NaLuSb2O6 (R3)

NaLuSb2O6 was derived from NaScBi2O6 (R3) by replacing Sc by Lu, then replacing Bi by Sb. Relaxed with PBEsol (VASP) in place of PBEsol (our DFT code), this cell has proportions that differ by 2%, so its geometry is uncertain.

We optimised the atoms and lattice with plane-wave r2SCAN in our DFT code, keeping the symmetry. We then ran the hybrid HSE06 (our DFT code) on the result. For comparison we relaxed it with PBEsol (our DFT code).

Computing times, on virtual CPUs of a shared AMD EPYC server
Method | k-points | One run
r2SCAN (our DFT code) | 5×5×5 | 44 s on 1 CPU
PBEsol (our DFT code) | 5×5×5 | 25 s on 1 CPU
r2SCAN+D3(BJ)-ATM (our DFT code) | 5×5×5 | 27 s on 1 CPU
HISS (our DFT code) | 3×3×3 | 53 s on 1 CPU
HSE06 (our DFT code) | 3×3×3 | 44 s on 1 CPU
One run is the wall time to compute the 10-atom cell from scratch, at fixed geometry with those k-points, plus any analysis of its bands, orbitals and charges, which differs between methods.

Spin-orbit coupling is left out of the properties listed below, though the crystal holds Sb.

data_NaLuSb2O6
_symmetry_space_group_name_H-M 'R3'
_symmetry_Int_Tables_number 146
_cell_length_a 5.546
_cell_length_b 5.546
_cell_length_c 16.34
_cell_angle_alpha 90
_cell_angle_beta 90
_cell_angle_gamma 120
loop_
_atom_site_label
_atom_site_fract_x
_atom_site_fract_y
_atom_site_fract_z
O1 0.3113 0.0262 0.13
O2 0.281 0.3219 0.2676
Na1 0 0 0.9949
Lu1 0 0 0.5284
Sb1 0 0 0.2108
Sb2 0 0 0.7423

Na has 6 O at 2.33 to 2.76 Å; Lu has 6 O at 2.14 to 2.32 Å.

Property | r2SCAN | HSE06 | PBEsol
Band gap (eV) | 2.51 | 3.22 | 1.61
Formation energy (eV/atom) | −2.077 | n/a | −1.957
Volume per atom (Å³) | 14.51 | n/a | 13.85
Mean static permittivity | 13.2 | n/a | 23.1
Bulk modulus (GPa) | n/a | n/a | 64
Harmonic-mean electron mass (m_e) | 0.482 | n/a | 0.461

In r2SCAN the gap is nearly direct; the valence edge is mainly O p and Sb s. In VASP, PBEsol gives a band gap of 1.45 eV (while in our DFT code it gives 1.61 eV), a mean static permittivity of 27.0 (while in our DFT code it gives 23.1) and a bulk modulus of 89 GPa (while in our DFT code it gives 64 GPa).

At 0 K, r2SCAN finds no imaginary vibration at the zone centre.